Relaxed structures: ScSi

The amount of Be in ScSi was varied, by putting it in place of one Si atom in cells of 64, 40 and 24 atoms. In each cell the atoms and the lattice relaxed.

ScSi (Cmcm), relaxed in vdW-DF3-opt1 (Quantum ESPRESSO):
{"group": "Cmcm", "cell": {"a": 3.966, "b": 9.848, "c": 3.65}, "sites": [["Sc", "4c", 0, 0.1389, 0.75], ["Si", "4c", 0, 0.4177, 0.75]]}

ScSi (Cmcm), relaxed in LDA (VASP):
{"group": "Cmcm", "cell": {"a": 3.918, "b": 9.746, "c": 3.612}, "sites": [["Sc", "4c", 0, 0.1389, 0.75], ["Si", "4c", 0, 0.4181, 0.75]]}

Be substituting for Si in ScSi (Cmcm), 3.12% Be, relaxed in r2SCAN (our DFT code):
{"group": "Fmm2", "cell": {"a": 14.642, "b": 15.966, "c": 19.78}, "sites": [["Be", "4a", 0, 0, 0.1539], ["Sc", "4a", 0, 0, 0.0088], ["Sc", "4a", 0, 0, 0.5071], ["Sc", "8b", 0.25, 0.25, 0.0069], ["Sc", "8c", 0, 0.1248, 0.7571], ["Sc", "8c", 0, 0.1258, 0.257], ["Sc", "8c", 0, 0.2498, 0.5071], ["Sc", "8d", 0.1248, 0, 0.8681], ["Sc", "8d", 0.1255, 0, 0.3674], ["Sc", "8d", 0.25, 0, 0.0071], ["Sc", "16e", 0.123, 0.1235, 0.1181], ["Sc", "16e", 0.125, 0.25, 0.3679], ["Sc", "16e", 0.125, 0.1247, 0.618], ["Sc", "16e", 0.2494, 0.1241, 0.2569], ["Si", "4a", 0, 0, 0.6474], ["Si", "8b", 0.25, 0.25, 0.1467], ["Si", "8c", 0, 0.1248, 0.3971], ["Si", "8c", 0, 0.1251, 0.8971], ["Si", "8c", 0, 0.2498, 0.1474], ["Si", "8d", 0.1211, 0, 0.2246], ["Si", "8d", 0.125, 0, 0.7282], ["Si", "8d", 0.2494, 0, 0.1471], ["Si", "16e", 0.1248, 0.1251, 0.9778], ["Si", "16e", 0.1251, 0.1249, 0.4779], ["Si", "16e", 0.1254, 0.2498, 0.7277], ["Si", "16e", 0.25, 0.125, 0.897]]}

Be substituting for Si in ScSi (Cmcm), 3.12% Be, relaxed in PBEsol (our DFT code):
{"group": "Fmm2", "cell": {"a": 14.542, "b": 15.783, "c": 19.644}, "sites": [["Be", "4a", 0, 0, 0.0964], ["Sc", "4a", 0, 0, 0.241], ["Sc", "4a", 0, 0, 0.7429], ["Sc", "8b", 0.25, 0.25, 0.243], ["Sc", "8c", 0, 0.1248, 0.4929], ["Sc", "8c", 0, 0.1259, 0.9929], ["Sc", "8c", 0, 0.2498, 0.7428], ["Sc", "8d", 0.1248, 0, 0.382], ["Sc", "8d", 0.1254, 0, 0.8827], ["Sc", "8d", 0.25, 0, 0.7429], ["Sc", "16e", 0.1231, 0.1236, 0.1319], ["Sc", "16e", 0.125, 0.25, 0.3822], ["Sc", "16e", 0.1251, 0.1247, 0.632], ["Sc", "16e", 0.2493, 0.1241, 0.9931], ["Si", "4a", 0, 0, 0.6029], ["Si", "8b", 0.25, 0.25, 0.1037], ["Si", "8c", 0, 0.1248, 0.8531], ["Si", "8c", 0, 0.125, 0.3532], ["Si", "8c", 0, 0.2498, 0.1029], ["Si", "8d", 0.1209, 0, 0.0252], ["Si", "8d", 0.125, 0, 0.5215], ["Si", "8d", 0.2495, 0, 0.1032], ["Si", "16e", 0.1248, 0.125, 0.2719], ["Si", "16e", 0.1251, 0.1249, 0.7718], ["Si", "16e", 0.1255, 0.2497, 0.5219], ["Si", "16e", 0.25, 0.125, 0.3534]]}

Be substituting for Si in ScSi (Cmcm), 3.12% Be, relaxed in HSE06 (our DFT code):
{"group": "Fmm2", "cell": {"a": 14.588, "b": 15.946, "c": 19.759}, "sites": [["Be", "4a", 0, 0, 0.1537], ["Sc", "4a", 0, 0, 0.0088], ["Sc", "4a", 0, 0, 0.5072], ["Sc", "8b", 0.25, 0.25, 0.0069], ["Sc", "8c", 0, 0.1248, 0.7572], ["Sc", "8c", 0, 0.1259, 0.2571], ["Sc", "8c", 0, 0.2498, 0.5072], ["Sc", "8d", 0.1248, 0, 0.8681], ["Sc", "8d", 0.1258, 0, 0.3674], ["Sc", "8d", 0.2498, 0, 0.5071], ["Sc", "16e", 0.1231, 0.1235, 0.1181], ["Sc", "16e", 0.1249, 0.1248, 0.6179], ["Sc", "16e", 0.125, 0.25, 0.3679], ["Sc", "16e", 0.2496, 0.1241, 0.2569], ["Si", "4a", 0, 0, 0.6474], ["Si", "8b", 0.25, 0.25, 0.1464], ["Si", "8c", 0, 0.1248, 0.3969], ["Si", "8c", 0, 0.1251, 0.8968], ["Si", "8c", 0, 0.2497, 0.1472], ["Si", "8d", 0.1208, 0, 0.2246], ["Si", "8d", 0.125, 0, 0.7286], ["Si", "8d", 0.2495, 0, 0.1468], ["Si", "16e", 0.1248, 0.1251, 0.978], ["Si", "16e", 0.1251, 0.1249, 0.4781], ["Si", "16e", 0.1255, 0.2498, 0.728], ["Si", "16e", 0.25, 0.125, 0.8967]]}

Be substituting for Si in ScSi (Cmcm), 5% Be, relaxed in r2SCAN (our DFT code):
{"group": "C2", "cell": {"a": 15.186, "b": 9.884, "c": 10.828, "beta": 117.36}, "sites": [["Be", "2b", 0, 0.8834, 0.5], ["Sc", "2a", 0, 0.5886, 0], ["Sc", "2b", 0, 0.593, 0.5], ["Sc", "4c", 0, 0.8111, 0.7467], ["Sc", "4c", 0.0997, 0.3108, 0.9495], ["Sc", "4c", 0.1003, 0.0891, 0.7009], ["Sc", "4c", 0.1005, 0.31, 0.4501], ["Sc", "4c", 0.1007, 0.0886, 0.2017], ["Sc", "4c", 0.1965, 0.811, 0.648], ["Sc", "4c", 0.1996, 0.5892, 0.8996], ["Sc", "4c", 0.2003, 0.8109, 0.1505], ["Sc", "4c", 0.2016, 0.5891, 0.4014], ["Si", "2a", 0, 0.8683, 0], ["Si", "4c", 0.0008, 0.5299, 0.2505], ["Si", "4c", 0.097, 0.0242, 0.4515], ["Si", "4c", 0.0994, 0.3696, 0.6994], ["Si", "4c", 0.0997, 0.0304, 0.9503], ["Si", "4c", 0.1012, 0.3687, 0.2009], ["Si", "4c", 0.1996, 0.5311, 0.65], ["Si", "4c", 0.1996, 0.8692, 0.4002], ["Si", "4c", 0.1997, 0.8699, 0.8996], ["Si", "4c", 0.2001, 0.5304, 0.1503]]}

Be substituting for Si in ScSi (Cmcm), 5% Be, relaxed in PBEsol (our DFT code):
{"group": "C2", "cell": {"a": 15.076, "b": 9.814, "c": 10.729, "beta": 117.54}, "sites": [["Be", "2b", 0, 0.8827, 0.5], ["Sc", "2a", 0, 0.5886, 0], ["Sc", "2b", 0, 0.5933, 0.5], ["Sc", "4c", 0, 0.8111, 0.7468], ["Sc", "4c", 0.0996, 0.3109, 0.9495], ["Sc", "4c", 0.1004, 0.0894, 0.701], ["Sc", "4c", 0.1005, 0.3097, 0.4501], ["Sc", "4c", 0.1006, 0.0886, 0.2018], ["Sc", "4c", 0.1966, 0.811, 0.648], ["Sc", "4c", 0.1997, 0.5892, 0.8997], ["Sc", "4c", 0.2003, 0.8109, 0.1505], ["Sc", "4c", 0.2018, 0.589, 0.4014], ["Si", "2a", 0, 0.8675, 0], ["Si", "4c", 0.0009, 0.5308, 0.2506], ["Si", "4c", 0.0968, 0.0247, 0.4516], ["Si", "4c", 0.0994, 0.3691, 0.6994], ["Si", "4c", 0.0998, 0.0312, 0.9504], ["Si", "4c", 0.1012, 0.368, 0.2009], ["Si", "4c", 0.1996, 0.5317, 0.6499], ["Si", "4c", 0.1997, 0.8685, 0.4002], ["Si", "4c", 0.1997, 0.8691, 0.8996], ["Si", "4c", 0.2, 0.5311, 0.1502]]}

Be substituting for Si in ScSi (Cmcm), 5% Be, relaxed in HSE06 (our DFT code):
{"group": "C2", "cell": {"a": 15.136, "b": 9.875, "c": 10.802, "beta": 117.28}, "sites": [["Be", "2b", 0, 0.8832, 0.5], ["Sc", "2a", 0, 0.5888, 0], ["Sc", "2b", 0, 0.5933, 0.5], ["Sc", "4c", 0.0001, 0.811, 0.2533], ["Sc", "4c", 0.0996, 0.3107, 0.9495], ["Sc", "4c", 0.1004, 0.0893, 0.7009], ["Sc", "4c", 0.1005, 0.3098, 0.4502], ["Sc", "4c", 0.1008, 0.0888, 0.2018], ["Sc", "4c", 0.1965, 0.8109, 0.6479], ["Sc", "4c", 0.1996, 0.5894, 0.8996], ["Sc", "4c", 0.2002, 0.8107, 0.1505], ["Sc", "4c", 0.2018, 0.5892, 0.4015], ["Si", "2a", 0, 0.8675, 0], ["Si", "4c", 0.0008, 0.5303, 0.2504], ["Si", "4c", 0.0967, 0.0243, 0.4516], ["Si", "4c", 0.0994, 0.3691, 0.6995], ["Si", "4c", 0.0997, 0.0311, 0.9502], ["Si", "4c", 0.1012, 0.3682, 0.2009], ["Si", "4c", 0.1996, 0.532, 0.6501], ["Si", "4c", 0.1996, 0.8684, 0.4002], ["Si", "4c", 0.1997, 0.8696, 0.8996], ["Si", "4c", 0.2, 0.5309, 0.1504]]}

Be substituting for Si in ScSi (Cmcm), 8.33% Be, relaxed in r2SCAN (our DFT code):
{"group": "Amm2", "cell": {"a": 7.326, "b": 11.948, "c": 9.88}, "sites": [["Be", "2b", 0.5, 0, 0.8996], ["Sc", "2a", 0, 0, 0.1944], ["Sc", "2b", 0.5, 0, 0.1907], ["Sc", "4c", 0.2487, 0, 0.4732], ["Sc", "4d", 0, 0.1643, 0.6948], ["Sc", "4e", 0.5, 0.1669, 0.6944], ["Sc", "8f", 0.2541, 0.1638, 0.9723], ["Si", "2a", 0, 0, 0.9138], ["Si", "4c", 0.2576, 0, 0.7587], ["Si", "4d", 0, 0.1683, 0.4148], ["Si", "4e", 0.5, 0.167, 0.4129], ["Si", "8f", 0.2494, 0.1671, 0.2537]]}

Be substituting for Si in ScSi (Cmcm), 8.33% Be, relaxed in PBEsol (our DFT code):
{"group": "Amm2", "cell": {"a": 7.275, "b": 11.813, "c": 9.81}, "sites": [["Be", "2b", 0.5, 0, 0.9], ["Sc", "2a", 0, 0, 0.1947], ["Sc", "2b", 0.5, 0, 0.1906], ["Sc", "4c", 0.2486, 0, 0.4734], ["Sc", "4d", 0, 0.1641, 0.6948], ["Sc", "4e", 0.5, 0.167, 0.6939], ["Sc", "8f", 0.2538, 0.1639, 0.9723], ["Si", "2a", 0, 0, 0.9147], ["Si", "4c", 0.258, 0, 0.7583], ["Si", "4d", 0, 0.1684, 0.4156], ["Si", "4e", 0.5, 0.167, 0.4135], ["Si", "8f", 0.2494, 0.1671, 0.2529]]}

Be substituting for Si in ScSi (Cmcm), 8.33% Be, relaxed in vdW-DF3-opt1 (Quantum ESPRESSO):
{"group": "Amm2", "cell": {"a": 7.298, "b": 11.859, "c": 9.832}, "sites": [["Be", "2b", 0.5, 0, 0.9003], ["Sc", "2a", 0, 0, 0.1949], ["Sc", "2b", 0.5, 0, 0.1899], ["Sc", "4c", 0.2484, 0, 0.4734], ["Sc", "4d", 0, 0.1641, 0.6951], ["Sc", "4e", 0.5, 0.167, 0.6941], ["Sc", "8f", 0.2545, 0.1637, 0.9722], ["Si", "2a", 0, 0, 0.9159], ["Si", "4c", 0.2582, 0, 0.7577], ["Si", "4d", 0, 0.1686, 0.4165], ["Si", "4e", 0.5, 0.1669, 0.4144], ["Si", "8f", 0.2494, 0.167, 0.252]]}

Be substituting for Si in ScSi (Cmcm), 8.33% Be, relaxed in LDA (VASP):
{"group": "Amm2", "cell": {"a": 7.224, "b": 11.716, "c": 9.734}, "sites": [["Be", "2b", 0.5, 0, 0.8997], ["Sc", "2a", 0, 0, 0.1949], ["Sc", "2b", 0.5, 0, 0.1903], ["Sc", "4c", 0.2485, 0, 0.4733], ["Sc", "4d", 0, 0.1641, 0.695], ["Sc", "4e", 0.5, 0.1669, 0.694], ["Sc", "8f", 0.2543, 0.1638, 0.9722], ["Si", "2a", 0, 0, 0.9156], ["Si", "4c", 0.2581, 0, 0.758], ["Si", "4d", 0, 0.1685, 0.4161], ["Si", "4e", 0.5, 0.167, 0.414], ["Si", "8f", 0.2494, 0.1671, 0.2524]]}

Be substituting for Si in ScSi (Cmcm), 8.33% Be, relaxed in HSE06 (our DFT code):
{"group": "Amm2", "cell": {"a": 7.302, "b": 11.929, "c": 9.869}, "sites": [["Be", "2b", 0.5, 0, 0.8998], ["Sc", "2a", 0, 0, 0.1942], ["Sc", "2b", 0.5, 0, 0.1905], ["Sc", "4c", 0.2484, 0, 0.4735], ["Sc", "4d", 0, 0.1641, 0.6946], ["Sc", "4e", 0.5, 0.1669, 0.6943], ["Sc", "8f", 0.2541, 0.1637, 0.9722], ["Si", "2a", 0, 0, 0.9146], ["Si", "4c", 0.2582, 0, 0.7584], ["Si", "4d", 0, 0.1684, 0.4153], ["Si", "4e", 0.5, 0.1669, 0.4134], ["Si", "8f", 0.2494, 0.1671, 0.2532]]}
